Relaxed structures: TaWC2

Biaxial strain was applied to TaWC2 in the (001) plane. Positive strain is tensile. The atoms and the rest of the lattice relaxed, so that the only stress is the imposed one.

TaWC2 (P4/mmm), -1.5% biaxial strain in the (001) plane, relaxed in PBEsol (VASP):
{"group": "P4/mmm", "cell": {"a": 3.056, "c": 4.427}, "sites": [["C", "1a", 0, 0, 0], ["C", "1d", 0.5, 0.5, 0.5], ["Ta", "1b", 0, 0, 0.5], ["W", "1c", 0.5, 0.5, 0]]}

TaWC2 (P4/mmm), -0.75% biaxial strain in the (001) plane, relaxed in PBEsol (VASP):
{"group": "P4/mmm", "cell": {"a": 3.079, "c": 4.417}, "sites": [["C", "1a", 0, 0, 0], ["C", "1d", 0.5, 0.5, 0.5], ["Ta", "1b", 0, 0, 0.5], ["W", "1c", 0.5, 0.5, 0]]}

TaWC2 (P4/mmm), +0.75% biaxial strain in the (001) plane, relaxed in PBEsol (VASP):
{"group": "P4/mmm", "cell": {"a": 3.126, "c": 4.397}, "sites": [["C", "1a", 0, 0, 0], ["C", "1d", 0.5, 0.5, 0.5], ["Ta", "1b", 0, 0, 0.5], ["W", "1c", 0.5, 0.5, 0]]}

TaWC2 (P4/mmm), +1.5% biaxial strain in the (001) plane, relaxed in PBEsol (VASP):
{"group": "P4/mmm", "cell": {"a": 3.149, "c": 4.386}, "sites": [["C", "1a", 0, 0, 0], ["C", "1d", 0.5, 0.5, 0.5], ["Ta", "1b", 0, 0, 0.5], ["W", "1c", 0.5, 0.5, 0]]}

TaWC2 (P4/mmm), +1.5% biaxial strain in the (001) plane, relaxed in r2SCAN (VASP):
{"group": "P4/mmm", "cell": {"a": 3.165, "c": 4.409}, "sites": [["C", "1a", 0, 0, 0], ["C", "1d", 0.5, 0.5, 0.5], ["Ta", "1b", 0, 0, 0.5], ["W", "1c", 0.5, 0.5, 0]]}

TaWC2 (P4/mmm), +1.5% biaxial strain in the (001) plane, other dimensions held, relaxed in PBEsol (VASP):
{"group": "P4/mmm", "cell": {"a": 3.149, "c": 4.407}, "sites": [["C", "1a", 0, 0, 0], ["C", "1d", 0.5, 0.5, 0.5], ["Ta", "1b", 0, 0, 0.5], ["W", "1c", 0.5, 0.5, 0]]}
